Ga5AlN3As3 (P31m)

The starting structure is that of GaN (P6_3mc), with 1/2 of the N replaced by As and 1/6 of the Ga replaced by Al in one ordered arrangement.

How was it computed?
Our DFT code relaxed the cell in r2SCAN, with our DFT code's soft PAW datasets, plane waves to 500 eV, Gaussian smearing of 0.1 eV. A copy was also relaxed with PBEsol (our DFT code) and the machine-learned potential PET-MAD-S 1.6.

Computing times, on virtual CPUs of a shared AMD EPYC server
Method | k-points | One run
r2SCAN (our DFT code) | 6×6×5 | 73 s on 1 CPU
r2SCAN (VASP) | 6×6×5 | not given
PBEsol (our DFT code) | 6×6×5 | 36 s on 1 CPU
r2SCAN+SOC (our DFT code) | 6×6×5 | 67 s on 2 CPUs
HSE06 (our DFT code) | 6×6×5 | 82 s on 6 CPUs
HISS (our DFT code) | 3×3×3 | 1.7 min on 1 CPU
PET-MAD-S 1.6 | n/a | under 1 s on 1 CPU
One run is the wall time to compute the 12-atom cell from scratch, at fixed geometry with those k-points, plus any analysis of its bands, orbitals and charges, which differs between methods.

The hardness isn't simulated, but is estimated as 0.151 times the shear modulus, by Teter's empirical rule. In tests on known covalent crystals, that was typically within 20% of the measured hardness, and at times 50% off. It leaves out the hardening of real samples by alloying, dopants and other defects.

Where are the atoms?
The crystal is trigonal (P31m). Its primitive cell in extended XYZ format, in Å:
12
Lattice="6.1763 0 0 -3.0881 5.3488 0 0 0 5.9948" pbc="T T T"
N 1.985 0 2.25
N 2.096 3.63 2.25
N -0.992 1.719 2.25
Al 0 0 2.696
Ga 0 3.566 2.769
Ga 2.035 0 0.295
Ga 3.088 1.783 2.769
Ga 2.071 3.587 0.295
Ga -1.017 1.762 0.295
As 0 3.566 5.224
As 3.088 1.783 5.224
As 0 0 5.156

What does the calculation predict?
Property | Method and value
Formation energy (eV/atom) | r2SCAN gives −0.260, PBEsol gives −0.185, PET-MAD-S 1.6 gives −0.264
Volume per atom (Å³) | r2SCAN gives 16.50, PBEsol gives 16.43, PET-MAD-S 1.6 gives 16.48
Bulk modulus (GPa) | PBEsol gives 98, PET-MAD-S 1.6 gives 103
Vickers hardness estimate (GPa) | PBEsol gives 6.3, PET-MAD-S 1.6 gives 7.9

It has no band gap in r2SCAN. It has none in HSE06 either.

What is known of its stability?
At 0 K, PBEsol finds no imaginary vibration at the zone centre.